Relaxed structures: Ti2AgCu

Biaxial strain was applied to Ti2AgCu in the (001) plane. Positive strain is tensile. The atoms and the rest of the lattice relaxed, so that the only stress is the imposed one.

Ti2AgCu (P4mm), -0.75% biaxial strain in the (001) plane, relaxed in PBE:
{"group": "P4mm", "cell": {"a": 3.171, "c": 6.268}, "sites": [["Ag", "1b", 0.5, 0.5, 0.1111], ["Cu", "1a", 0, 0, 0.8665], ["Ti", "1a", 0, 0, 0.3779], ["Ti", "1b", 0.5, 0.5, 0.6445]]}

Ti2AgCu (P4mm), +0.75% biaxial strain in the (001) plane, relaxed in PBE:
{"group": "P4mm", "cell": {"a": 3.219, "c": 6.142}, "sites": [["Ag", "1b", 0.5, 0.5, 0.112], ["Cu", "1a", 0, 0, 0.8668], ["Ti", "1a", 0, 0, 0.3765], ["Ti", "1b", 0.5, 0.5, 0.6447]]}

Ti2AgCu (P4mm), +1.5% biaxial strain in the (001) plane, relaxed in PBE:
{"group": "P4mm", "cell": {"a": 3.243, "c": 6.087}, "sites": [["Ag", "1b", 0.5, 0.5, 0.1125], ["Cu", "1a", 0, 0, 0.8669], ["Ti", "1a", 0, 0, 0.3759], ["Ti", "1b", 0.5, 0.5, 0.6447]]}

Ti2AgCu (P4mm), +1.5% biaxial strain in the (001) plane, other dimensions held, relaxed in PBE:
{"group": "P4mm", "cell": {"a": 3.243, "c": 6.202}, "sites": [["Ag", "1b", 0.5, 0.5, 0.112], ["Cu", "1a", 0, 0, 0.8662], ["Ti", "1a", 0, 0, 0.377], ["Ti", "1b", 0.5, 0.5, 0.6448]]}
